Relaxed structures: InGeTe

In InGeTe, every Ge atom was replaced by Ti, Hf or Pb. Each began in the structure of InGeTe, and the atoms and the lattice relaxed within its symmetry.

InPbTe (R-3m), held on the lattice of InGeTe, relaxed in r2SCAN+rVV10 (our DFT code):
{"group": "R-3m", "cell": {"a": 4.195, "c": 36.751}, "sites": [["In", "6c", 0, 0, 0.2599], ["Pb", "6c", 0, 0, 0.1856], ["Te", "6c", 0, 0, 0.3698]]}

InPbTe (R-3m), held on the lattice of InGeTe, relaxed in rVV10 (our DFT code):
{"group": "R-3m", "cell": {"a": 4.299, "c": 36.833}, "sites": [["In", "6c", 0, 0, 0.2614], ["Pb", "6c", 0, 0, 0.1859], ["Te", "6c", 0, 0, 0.3686]]}

InPbTe (R-3m), held on the lattice of InGeTe, relaxed in LDA (CP2K):
{"group": "R-3m", "cell": {"a": 4.158, "c": 36.05}, "sites": [["In", "6c", 0, 0, 0.2588], ["Pb", "6c", 0, 0, 0.184], ["Te", "6c", 0, 0, 0.3699]]}
